Relaxed structures: TiB2

In TiB2, a fraction x of the Ti atoms was replaced by Ta. Every composition used one cell of 9 atoms with 3 of these sites, and the atoms and the lattice relaxed.

TaTi2B6 (R-3m), relaxed in PBE (VASP):
{"group": "R-3m", "cell": {"a": 5.297, "c": 9.773}, "sites": [["B", "18g", 0, 0.3319, 0.5], ["Ta", "3a", 0, 0, 0], ["Ti", "6c", 0, 0, 0.333]]}
